Relaxed structures: Hf2WMo3N6

Biaxial strain was applied to Hf2WMo3N6 in the (0001) plane. Positive strain is tensile. The atoms and the rest of the lattice relaxed, so that the only stress is the imposed one.

Hf2WMo3N6 (P3m1), unstable to distortion according to a learned potential, relaxed in r2SCAN (VASP):
{"group": "P3m1", "cell": {"a": 2.913, "c": 17.275}, "sites": [["Hf", "1a", 0, 0, 0.4983], ["Hf", "1a", 0, 0, 0.8339], ["Mo", "1a", 0, 0, 0.1681], ["Mo", "1a", 0, 0, 0.3303], ["Mo", "1a", 0, 0, 0.6661], ["N", "1b", "1/3", "2/3", 0.2479], ["N", "1b", "1/3", "2/3", 0.5837], ["N", "1b", "1/3", "2/3", 0.9218], ["N", "1c", "2/3", "1/3", 0.0851], ["N", "1c", "2/3", "1/3", 0.4122], ["N", "1c", "2/3", "1/3", 0.7486], ["W", "1a", 0, 0, 0.0039]]}

Hf2WMo3N6 (P3m1), unstable to distortion according to a learned potential, relaxed in PBEsol (VASP):
{"group": "P3m1", "cell": {"a": 2.888, "c": 17.236}, "sites": [["Hf", "1a", 0, 0, 0.4981], ["Hf", "1a", 0, 0, 0.8341], ["Mo", "1a", 0, 0, 0.1681], ["Mo", "1a", 0, 0, 0.3301], ["Mo", "1a", 0, 0, 0.6661], ["N", "1b", "1/3", "2/3", 0.2479], ["N", "1b", "1/3", "2/3", 0.5848], ["N", "1b", "1/3", "2/3", 0.9231], ["N", "1c", "2/3", "1/3", 0.0856], ["N", "1c", "2/3", "1/3", 0.4105], ["N", "1c", "2/3", "1/3", 0.7475], ["W", "1a", 0, 0, 0.0041]]}

Hf2WMo3N6 (P3m1), -0.75% biaxial strain in the (0001) plane, relaxed in r2SCAN (VASP):
{"group": "P3m1", "cell": {"a": 2.891, "c": 17.351}, "sites": [["Hf", "1a", 0, 0, 0.4984], ["Hf", "1a", 0, 0, 0.8339], ["Mo", "1a", 0, 0, 0.1681], ["Mo", "1a", 0, 0, 0.3305], ["Mo", "1a", 0, 0, 0.6661], ["N", "1b", "1/3", "2/3", 0.248], ["N", "1b", "1/3", "2/3", 0.584], ["N", "1b", "1/3", "2/3", 0.922], ["N", "1c", "2/3", "1/3", 0.0851], ["N", "1c", "2/3", "1/3", 0.4119], ["N", "1c", "2/3", "1/3", 0.7483], ["W", "1a", 0, 0, 0.0037]]}

Hf2WMo3N6 (P3m1), -0.75% biaxial strain in the (0001) plane, relaxed in PBEsol (VASP):
{"group": "P3m1", "cell": {"a": 2.866, "c": 17.303}, "sites": [["Hf", "1a", 0, 0, 0.4982], ["Hf", "1a", 0, 0, 0.8341], ["Mo", "1a", 0, 0, 0.1681], ["Mo", "1a", 0, 0, 0.3302], ["Mo", "1a", 0, 0, 0.6662], ["N", "1b", "1/3", "2/3", 0.2479], ["N", "1b", "1/3", "2/3", 0.585], ["N", "1b", "1/3", "2/3", 0.9231], ["N", "1c", "2/3", "1/3", 0.0856], ["N", "1c", "2/3", "1/3", 0.4103], ["N", "1c", "2/3", "1/3", 0.7473], ["W", "1a", 0, 0, 0.004]]}

Hf2WMo3N6 (P3m1), -1.5% biaxial strain in the (0001) plane, relaxed in r2SCAN (VASP):
{"group": "P3m1", "cell": {"a": 2.869, "c": 17.423}, "sites": [["Hf", "1a", 0, 0, 0.4985], ["Hf", "1a", 0, 0, 0.8338], ["Mo", "1a", 0, 0, 0.168], ["Mo", "1a", 0, 0, 0.3307], ["Mo", "1a", 0, 0, 0.6662], ["N", "1b", "1/3", "2/3", 0.2481], ["N", "1b", "1/3", "2/3", 0.5844], ["N", "1b", "1/3", "2/3", 0.9221], ["N", "1c", "2/3", "1/3", 0.0851], ["N", "1c", "2/3", "1/3", 0.4116], ["N", "1c", "2/3", "1/3", 0.7481], ["W", "1a", 0, 0, 0.0035]]}

Hf2WMo3N6 (P3m1), -1.5% biaxial strain in the (0001) plane, relaxed in PBEsol (VASP):
{"group": "P3m1", "cell": {"a": 2.845, "c": 17.37}, "sites": [["Hf", "1a", 0, 0, 0.4983], ["Hf", "1a", 0, 0, 0.834], ["Mo", "1a", 0, 0, 0.1681], ["Mo", "1a", 0, 0, 0.3303], ["Mo", "1a", 0, 0, 0.6662], ["N", "1b", "1/3", "2/3", 0.248], ["N", "1b", "1/3", "2/3", 0.5852], ["N", "1b", "1/3", "2/3", 0.9231], ["N", "1c", "2/3", "1/3", 0.0856], ["N", "1c", "2/3", "1/3", 0.4102], ["N", "1c", "2/3", "1/3", 0.7472], ["W", "1a", 0, 0, 0.0038]]}

Hf2WMo3N6 (P3m1), -2.25% biaxial strain in the (0001) plane, relaxed in r2SCAN (VASP):
{"group": "P3m1", "cell": {"a": 2.847, "c": 17.494}, "sites": [["Hf", "1a", 0, 0, 0.4985], ["Hf", "1a", 0, 0, 0.8338], ["Mo", "1a", 0, 0, 0.1681], ["Mo", "1a", 0, 0, 0.3309], ["Mo", "1a", 0, 0, 0.6662], ["N", "1b", "1/3", "2/3", 0.2482], ["N", "1b", "1/3", "2/3", 0.5846], ["N", "1b", "1/3", "2/3", 0.9222], ["N", "1c", "2/3", "1/3", 0.0851], ["N", "1c", "2/3", "1/3", 0.4115], ["N", "1c", "2/3", "1/3", 0.7478], ["W", "1a", 0, 0, 0.0033]]}

Hf2WMo3N6 (P3m1), -2.25% biaxial strain in the (0001) plane, relaxed in PBEsol (VASP):
{"group": "P3m1", "cell": {"a": 2.823, "c": 17.439}, "sites": [["Hf", "1a", 0, 0, 0.4983], ["Hf", "1a", 0, 0, 0.834], ["Mo", "1a", 0, 0, 0.1681], ["Mo", "1a", 0, 0, 0.3305], ["Mo", "1a", 0, 0, 0.6662], ["N", "1b", "1/3", "2/3", 0.248], ["N", "1b", "1/3", "2/3", 0.5854], ["N", "1b", "1/3", "2/3", 0.9231], ["N", "1c", "2/3", "1/3", 0.0856], ["N", "1c", "2/3", "1/3", 0.4101], ["N", "1c", "2/3", "1/3", 0.747], ["W", "1a", 0, 0, 0.0037]]}

Hf2WMo3N6 (P3m1), -2.25% biaxial strain in the (0001) plane, other dimensions held, relaxed in r2SCAN (VASP):
{"group": "P3m1", "cell": {"a": 2.847, "c": 17.276}, "sites": [["Hf", "1a", 0, 0, 0.4985], ["Hf", "1a", 0, 0, 0.8338], ["Mo", "1a", 0, 0, 0.168], ["Mo", "1a", 0, 0, 0.3307], ["Mo", "1a", 0, 0, 0.6662], ["N", "1b", "1/3", "2/3", 0.2482], ["N", "1b", "1/3", "2/3", 0.5844], ["N", "1b", "1/3", "2/3", 0.9219], ["N", "1c", "2/3", "1/3", 0.0852], ["N", "1c", "2/3", "1/3", 0.4117], ["N", "1c", "2/3", "1/3", 0.748], ["W", "1a", 0, 0, 0.0035]]}

Hf2WMo3N6 (P3m1), -2.25% biaxial strain in the (0001) plane, other dimensions held, relaxed in PBEsol (VASP):
{"group": "P3m1", "cell": {"a": 2.823, "c": 17.235}, "sites": [["Hf", "1a", 0, 0, 0.4983], ["Hf", "1a", 0, 0, 0.834], ["Mo", "1a", 0, 0, 0.168], ["Mo", "1a", 0, 0, 0.3304], ["Mo", "1a", 0, 0, 0.6662], ["N", "1b", "1/3", "2/3", 0.2481], ["N", "1b", "1/3", "2/3", 0.5852], ["N", "1b", "1/3", "2/3", 0.9229], ["N", "1c", "2/3", "1/3", 0.0857], ["N", "1c", "2/3", "1/3", 0.4103], ["N", "1c", "2/3", "1/3", 0.7472], ["W", "1a", 0, 0, 0.0037]]}
